NiSc2O4 (I4/mmm)

NiSc2O4 was modelled from MgLa2O4 (I4/mmm) by replacing La by Y, then replacing Mg by Ni, then replacing Y by Sc.

Method
r2SCAN: meta-GGA DFT (VASP), gave the structure
PBEsol: plane-wave DFT (VASP), relaxed for itself
PET-OMat-S: machine-learned potential, relaxed for itself

Computing times, on virtual CPUs of a shared Intel Xeon server
Method | k-points | One run
r2SCAN (VASP) | 11×11×11 | 4.8 min on 8 CPUs
PBEsol (VASP) | 11×11×11 | 2.5 min on 2 CPUs
r2SCAN+rVV10 (VASP) | 11×11×11 | 10 min on 4 CPUs
PET-OMat-S | n/a | under 1 s on 1 CPU
One run is the wall time to compute the 7-atom cell from scratch, at fixed geometry with those k-points, plus any analysis of its bands, orbitals and charges, which differs between methods.

A machine-learned potential finds that this structure, once disturbed, distorts and gains at least 417 meV per atom. r2SCAN tends to overstate a metal's moments. r2SCAN often misses the gap of magnetic compounds like this one. The density of states is a broadened average over interpolated bands, and can be 20% or more from the value at the Fermi level itself. The spins were started parallel, and another order may lie lower.

Structure
{"space_group": "I4/mmm (No. 139)", "abc_angstrom": [3.727, 3.727, 10.902], "angles": [90, 90, 90], "sites": [["O", "4c", 0, 0.5, 0], ["O", "4e", 0, 0, 0.1883], ["Ni", "2a", 0, 0, 0], ["Sc", "4e", 0, 0, 0.3639]]}

Properties
Method | Formation energy (eV/atom) | Spin moment per atom (μB) | Volume per atom (Å³) | Density of states at E_F (states/eV per atom)
r2SCAN | −2.632 | 0.27 | 10.82 | 0.09
PBEsol | n/a | 0.08 | n/a | 0.21
PET-OMat-S | n/a | n/a | 11.18 | n/a

It has no band gap in r2SCAN, and the states at the Fermi level are mainly Sc d and Ni d.

Stability
At 0 K, PET-OMat-S finds it unstable, with imaginary vibration at the zone centre (down to 204i cm⁻¹).